Relaxed structures: CaPdF4

In CaPdF4, one Ca atom in 4 was replaced by Sc, Sr or Bi. All runs used one cell of 24 atoms, in which the atoms and the lattice relaxed.

CaPdF4 (I4/mcm), relaxed in r2SCAN:
{"group": "I4/mcm", "cell": {"a": 5.529, "c": 10.529}, "sites": [["Ca", "4a", 0, 0, 0.25], ["F", "16l", 0.1766, 0.3234, 0.364], ["Pd", "4d", 0, 0.5, 0]]}

CaPdF4 (I4/mcm), relaxed in r2SCAN+rVV10:
{"group": "I4/mcm", "cell": {"a": 5.495, "c": 10.5}, "sites": [["Ca", "4a", 0, 0, 0.25], ["F", "16l", 0.1773, 0.3227, 0.3639], ["Pd", "4d", 0, 0.5, 0]]}

Sc substituting for Ca in CaPdF4 (I4/mcm), 1 in 4, spin-polarized, relaxed in r2SCAN:
{"group": "C222", "cell": {"a": 7.648, "b": 10.684, "c": 7.681}, "sites": [["Ca", "2a", 0, 0, 0], ["Ca", "2c", 0, 0.5, 0.5], ["Ca", "2d", 0, 0, 0.5], ["F", "8l", 0.0668, 0.1149, 0.7562], ["F", "8l", 0.0727, 0.3945, 0.7711], ["F", "8l", 0.2288, 0.3949, 0.0719], ["F", "8l", 0.245, 0.3863, 0.434], ["Pd", "4k", 0.25, 0.25, 0.2503], ["Pd", "4k", 0.25, 0.25, 0.7618], ["Sc", "2b", 0, 0.5, 0]]}

Sc substituting for Ca in CaPdF4 (I4/mcm), 1 in 4, spin-polarized, relaxed in PBEsol:
{"group": "C222", "cell": {"a": 7.658, "b": 10.576, "c": 7.68}, "sites": [["Ca", "2a", 0, 0, 0], ["Ca", "2c", 0, 0.5, 0.5], ["Ca", "2d", 0, 0, 0.5], ["F", "8l", 0.068, 0.1141, 0.7563], ["F", "8l", 0.0733, 0.3946, 0.7716], ["F", "8l", 0.2287, 0.3946, 0.0728], ["F", "8l", 0.2446, 0.3867, 0.4325], ["Pd", "4k", 0.25, 0.25, 0.2501], ["Pd", "4k", 0.25, 0.25, 0.7623], ["Sc", "2b", 0, 0.5, 0]]}

Sc substituting for Ca in CaPdF4 (I4/mcm), 1 in 4, spin-polarized, relaxed in r2SCAN+rVV10:
{"group": "C222", "cell": {"a": 7.599, "b": 10.663, "c": 7.635}, "sites": [["Ca", "2a", 0, 0, 0], ["Ca", "2c", 0, 0.5, 0.5], ["Ca", "2d", 0, 0, 0.5], ["F", "8l", 0.0663, 0.1149, 0.7559], ["F", "8l", 0.0725, 0.3945, 0.7703], ["F", "8l", 0.2295, 0.3951, 0.0716], ["F", "8l", 0.2452, 0.3863, 0.4348], ["Pd", "4k", 0.25, 0.25, 0.2503], ["Pd", "4k", 0.25, 0.25, 0.7612], ["Sc", "2b", 0, 0.5, 0]]}

Sr substituting for Ca in CaPdF4 (I4/mcm), 1 in 4, relaxed in r2SCAN:
{"group": "C222", "cell": {"a": 7.927, "b": 10.553, "c": 7.932}, "sites": [["Ca", "2a", 0, 0, 0], ["Ca", "2c", 0, 0.5, 0.5], ["Ca", "2d", 0, 0, 0.5], ["F", "8l", 0.0725, 0.3826, 0.7389], ["F", "8l", 0.0775, 0.1129, 0.7471], ["F", "8l", 0.2389, 0.1168, 0.0754], ["F", "8l", 0.2472, 0.1136, 0.4252], ["Pd", "4k", 0.25, 0.25, 0.252], ["Pd", "4k", 0.25, 0.25, 0.7429], ["Sr", "2b", 0, 0.5, 0]]}

Sr substituting for Ca in CaPdF4 (I4/mcm), 1 in 4, relaxed in PBEsol:
{"group": "C222", "cell": {"a": 7.932, "b": 10.454, "c": 7.936}, "sites": [["Ca", "2a", 0, 0, 0], ["Ca", "2c", 0, 0.5, 0.5], ["Ca", "2d", 0, 0, 0.5], ["F", "8l", 0.0737, 0.3833, 0.7392], ["F", "8l", 0.078, 0.1127, 0.747], ["F", "8l", 0.2392, 0.1161, 0.0763], ["F", "8l", 0.2471, 0.1133, 0.4243], ["Pd", "4k", 0.25, 0.25, 0.2518], ["Pd", "4k", 0.25, 0.25, 0.7429], ["Sr", "2b", 0, 0.5, 0]]}

Sr substituting for Ca in CaPdF4 (I4/mcm), 1 in 4, relaxed in r2SCAN+rVV10:
{"group": "C222", "cell": {"a": 7.879, "b": 10.521, "c": 7.883}, "sites": [["Ca", "2a", 0, 0, 0], ["Ca", "2c", 0, 0.5, 0.5], ["Ca", "2d", 0, 0, 0.5], ["F", "8l", 0.0716, 0.3826, 0.739], ["F", "8l", 0.0769, 0.1126, 0.7473], ["F", "8l", 0.2389, 0.1168, 0.0746], ["F", "8l", 0.2473, 0.1133, 0.4259], ["Pd", "4k", 0.25, 0.25, 0.252], ["Pd", "4k", 0.25, 0.25, 0.743], ["Sr", "2b", 0, 0.5, 0]]}

Bi substituting for Ca in CaPdF4 (I4/mcm), 1 in 4, spin-polarized, relaxed in r2SCAN:
{"group": "C222", "cell": {"a": 7.813, "b": 10.761, "c": 7.873}, "sites": [["Bi", "2b", 0, 0.5, 0], ["Ca", "2a", 0, 0, 0], ["Ca", "2c", 0, 0.5, 0.5], ["Ca", "2d", 0, 0, 0.5], ["F", "8l", 0.0707, 0.3875, 0.7519], ["F", "8l", 0.0734, 0.1131, 0.7525], ["F", "8l", 0.248, 0.3884, 0.4324], ["F", "8l", 0.2484, 0.3887, 0.0738], ["Pd", "4k", 0.25, 0.25, 0.2561], ["Pd", "4k", 0.25, 0.25, 0.7503]]}

Bi substituting for Ca in CaPdF4 (I4/mcm), 1 in 4, spin-polarized, relaxed in PBEsol (doubtful):
{"group": "C222", "cell": {"a": 7.836, "b": 10.656, "c": 7.862}, "sites": [["Bi", "2b", 0, 0.5, 0], ["Ca", "2a", 0, 0, 0], ["Ca", "2c", 0, 0.5, 0.5], ["Ca", "2d", 0, 0, 0.5], ["F", "8l", 0.0711, 0.3877, 0.7517], ["F", "8l", 0.0743, 0.1121, 0.7526], ["F", "8l", 0.2478, 0.3883, 0.4311], ["F", "8l", 0.2484, 0.3882, 0.0755], ["Pd", "4k", 0.25, 0.25, 0.256], ["Pd", "4k", 0.25, 0.25, 0.7509]]}

Bi substituting for Ca in CaPdF4 (I4/mcm), 1 in 4, spin-polarized, relaxed in r2SCAN+rVV10 (doubtful):
{"group": "C222", "cell": {"a": 7.753, "b": 10.731, "c": 7.837}, "sites": [["Bi", "2b", 0, 0.5, 0], ["Ca", "2a", 0, 0, 0], ["Ca", "2c", 0, 0.5, 0.5], ["Ca", "2d", 0, 0, 0.5], ["F", "8l", 0.0704, 0.3872, 0.7513], ["F", "8l", 0.0732, 0.1132, 0.7523], ["F", "8l", 0.2482, 0.3888, 0.4334], ["F", "8l", 0.2491, 0.3887, 0.0727], ["Pd", "4k", 0.25, 0.25, 0.2563], ["Pd", "4k", 0.25, 0.25, 0.75]]}
